Relaxed structures: TaNbAl6

Biaxial strain was applied to TaNbAl6 in the (001) plane. Positive strain is tensile. The atoms and the rest of the lattice relaxed, so that the only stress is the imposed one.

TaNbAl6 (P4/mmm), -1% biaxial strain in the (001) plane, relaxed in PBEsol (VASP):
{"group": "P4/mmm", "cell": {"a": 3.788, "c": 8.568}, "sites": [["Al", "1b", 0, 0, 0.5], ["Al", "1c", 0.5, 0.5, 0], ["Al", "4i", 0, 0.5, 0.2506], ["Nb", "1a", 0, 0, 0], ["Ta", "1d", 0.5, 0.5, 0.5]]}

TaNbAl6 (P4/mmm), -0.5% biaxial strain in the (001) plane, relaxed in PBEsol (VASP):
{"group": "P4/mmm", "cell": {"a": 3.807, "c": 8.552}, "sites": [["Al", "1b", 0, 0, 0.5], ["Al", "1c", 0.5, 0.5, 0], ["Al", "4i", 0, 0.5, 0.2506], ["Nb", "1a", 0, 0, 0], ["Ta", "1d", 0.5, 0.5, 0.5]]}

TaNbAl6 (P4/mmm), +0.5% biaxial strain in the (001) plane, relaxed in PBEsol (VASP):
{"group": "P4/mmm", "cell": {"a": 3.845, "c": 8.52}, "sites": [["Al", "1b", 0, 0, 0.5], ["Al", "1c", 0.5, 0.5, 0], ["Al", "4i", 0, 0.5, 0.2507], ["Nb", "1a", 0, 0, 0], ["Ta", "1d", 0.5, 0.5, 0.5]]}

TaNbAl6 (P4/mmm), +1% biaxial strain in the (001) plane, relaxed in PBEsol (VASP):
{"group": "P4/mmm", "cell": {"a": 3.864, "c": 8.504}, "sites": [["Al", "1b", 0, 0, 0.5], ["Al", "1c", 0.5, 0.5, 0], ["Al", "4i", 0, 0.5, 0.2507], ["Nb", "1a", 0, 0, 0], ["Ta", "1d", 0.5, 0.5, 0.5]]}

TaNbAl6 (P4/mmm), +1% biaxial strain in the (001) plane, other dimensions held, relaxed in PBEsol (VASP):
{"group": "P4/mmm", "cell": {"a": 3.864, "c": 8.538}, "sites": [["Al", "1b", 0, 0, 0.5], ["Al", "1c", 0.5, 0.5, 0], ["Al", "4i", 0, 0.5, 0.2507], ["Nb", "1a", 0, 0, 0], ["Ta", "1d", 0.5, 0.5, 0.5]]}
